Relaxed structures: TaNi5

Films of TaNi5 were cut with (100) or (110) faces. Each has the bulk's composition, and bare surfaces. Indices refer to the conventional cell of the ordered crystal (C2/m). On the cubic axes of the simpler crystal in which Ni and Ta aren't told apart, (100) is of the type {110} and (110) is of the type {311}. The in-plane lattice was held at the bulk's, and all atoms relaxed.

TaNi5 (C2/m), relaxed in PBEsol:
{"group": "C2/m", "cell": {"a": 8.035, "b": 3.535, "c": 5.087, "beta": 108.92}, "sites": [["Ni", "2c", 0, 0, 0.5], ["Ni", "4i", 0.1639, 0.5, 0.8214], ["Ni", "4i", 0.1691, 0.5, 0.3382], ["Ta", "2a", 0, 0, 0]]}

TaNi5 (C2/m), relaxed in r2SCAN+rVV10:
{"group": "C2/m", "cell": {"a": 8.041, "b": 3.53, "c": 5.087, "beta": 109.06}, "sites": [["Ni", "2c", 0, 0, 0.5], ["Ni", "4i", 0.1638, 0.5, 0.8213], ["Ni", "4i", 0.1695, 0.5, 0.3389], ["Ta", "2a", 0, 0, 0]]}

The (100) surface of TaNi5 (C2/m), 15.2 Å film, relaxed in r2SCAN:
24
Lattice="3.5401 0 0 0 5.1045 0 0 0 26.9725" pbc="T T F"
Ni 0 0.017 6.603
Ni 0 2.477 6.568
Ta 1.77 3.785 7.725
Ni 1.77 1.237 7.835
Ni 0 2.472 9.047
Ni 0 5.069 9.056
Ni 1.77 1.199 10.305
Ni 1.77 3.827 10.322
Ta 0 2.493 11.581
Ni 0 5.042 11.569
Ni 1.77 1.151 12.834
Ni 1.77 3.779 12.875
Ni 0 2.523 14.138
Ni 0 5 14.097
Ta 1.77 1.182 15.391
Ni 1.77 3.737 15.404
Ni 0 2.475 16.668
Ni 0 4.952 16.65
Ni 1.77 1.202 17.926
Ni 1.77 3.71 17.916
Ni 0 2.438 19.138
Ta 0 4.994 19.248
Ni 1.77 1.197 20.405
Ni 1.77 3.658 20.369

The (100) surface of TaNi5 (C2/m), 15.2 Å film, relaxed in PBEsol:
24
Lattice="3.5354 0 0 0 5.0875 0 0 0 26.9725" pbc="T T F"
Ni 0 0.012 6.622
Ni 0 2.467 6.588
Ta 1.768 3.77 7.744
Ni 1.768 1.229 7.849
Ni 0 2.462 9.061
Ni 0 5.048 9.071
Ni 1.768 1.195 10.314
Ni 1.768 3.813 10.331
Ta 0 2.483 11.587
Ni 0 5.025 11.576
Ni 1.768 1.147 12.837
Ni 1.768 3.765 12.876
Ni 0 2.515 14.136
Ni 0 4.985 14.097
Ta 1.768 1.179 15.385
Ni 1.768 3.725 15.396
Ni 0 4.937 16.642
Ni 0 2.468 16.659
Ni 1.768 1.201 17.912
Ni 1.768 3.701 17.901
Ni 0 2.433 19.124
Ta 0 4.98 19.229
Ni 1.768 1.195 20.385
Ni 1.768 3.65 20.351

The (100) surface of TaNi5 (C2/m), 15.2 Å film, relaxed in r2SCAN+rVV10:
24
Lattice="3.5307 0 0 0 5.0868 0 0 0 26.9725" pbc="T T F"
Ni 0 0.022 6.619
Ni 0 2.471 6.583
Ta 1.765 3.775 7.74
Ni 1.765 1.236 7.852
Ni 0 2.466 9.061
Ni 0 5.055 9.072
Ni 1.765 1.196 10.313
Ni 1.765 3.817 10.332
Ta 0 2.485 11.587
Ni 0 5.026 11.576
Ni 1.765 1.147 12.837
Ni 1.765 3.767 12.878
Ni 0 2.515 14.136
Ni 0 4.982 14.095
Ta 1.765 1.176 15.385
Ni 1.765 3.722 15.397
Ni 0 4.932 16.641
Ni 0 2.465 16.659
Ni 1.765 1.196 17.911
Ni 1.765 3.693 17.9
Ni 0 2.426 19.121
Ta 0 4.974 19.232
Ni 1.765 1.19 20.39
Ni 1.765 3.64 20.353

The (110) surface of TaNi5 (C2/m), 12.8 Å film, relaxed in r2SCAN:
24
Lattice="5.1045 -0.0048 0 -1.3108 4.2051 0 0 0 24.7721" pbc="T T F"
Ni 1.254 0.431 6.609
Ni 3.779 0.368 6.596
Ni 1.238 2.712 7.595
Ta 3.813 2.699 7.568
Ni 2.501 0.802 8.615
Ni 0.027 0.831 8.668
Ni -0.038 3.13 9.71
Ni 2.477 3.09 9.698
Ni 1.251 1.207 10.774
Ta 3.799 1.207 10.79
Ni 1.2 3.494 11.837
Ni 3.827 3.534 11.866
Ni -0.021 1.639 12.935
Ni 2.456 1.594 12.906
Ni -0.072 3.925 13.998
Ta 2.484 3.921 13.982
Ni 1.217 2.003 15.062
Ni 3.807 2.038 15.074
Ni 2.463 0.097 16.104
Ni -0.011 0.125 16.158
Ni -0.059 2.42 17.177
Ta 2.471 2.429 17.204
Ni 1.235 0.496 18.163
Ni 3.815 0.554 18.176

The (110) surface of TaNi5 (C2/m), 12.8 Å film, relaxed in PBEsol:
24
Lattice="5.0875 0.0001 0 -1.3025 4.1915 0 0 0 24.7721" pbc="T T F"
Ni 1.25 0.441 6.621
Ni 3.764 0.38 6.605
Ni 1.234 2.711 7.6
Ta 3.799 2.701 7.574
Ni 2.494 0.808 8.623
Ni 0.026 0.833 8.675
Ni -0.038 3.122 9.712
Ni 2.469 3.087 9.702
Ni 1.247 1.207 10.777
Ta 3.787 1.209 10.794
Ni 1.201 3.486 11.837
Ni 3.818 3.527 11.866
Ni -0.021 1.633 12.935
Ni 2.449 1.592 12.906
Ni -0.067 3.912 13.995
Ta 2.48 3.91 13.979
Ni 1.217 1.997 15.06
Ni 3.798 2.032 15.07
Ni -0.012 0.119 16.149
Ni 2.457 0.095 16.097
Ni -0.054 2.408 17.172
Ta 2.469 2.417 17.198
Ni 1.233 0.486 18.151
Ni 3.806 0.548 18.167

The (110) surface of TaNi5 (C2/m), 12.8 Å film, relaxed in r2SCAN+rVV10:
24
Lattice="5.0868 -0.0066 0 -1.3079 4.1915 0 0 0 24.7721" pbc="T T F"
Ni 1.253 0.442 6.618
Ni 3.766 0.372 6.604
Ni 1.233 2.707 7.608
Ta 3.8 2.692 7.575
Ni 2.493 0.8 8.624
Ni 0.027 0.829 8.678
Ni -0.037 3.122 9.717
Ni 2.467 3.08 9.705
Ni 1.246 1.204 10.778
Ta 3.786 1.202 10.794
Ni 1.194 3.48 11.837
Ni 3.813 3.521 11.867
Ni -0.021 1.635 12.935
Ni 2.446 1.587 12.905
Ni -0.073 3.911 13.994
Ta 2.474 3.906 13.978
Ni 1.21 1.993 15.055
Ni 3.792 2.028 15.067
Ni -0.013 0.124 16.148
Ni 2.454 0.095 16.094
Ni -0.06 2.408 17.165
Ta 2.46 2.416 17.197
Ni 1.228 0.481 18.154
Ni 3.802 0.545 18.168
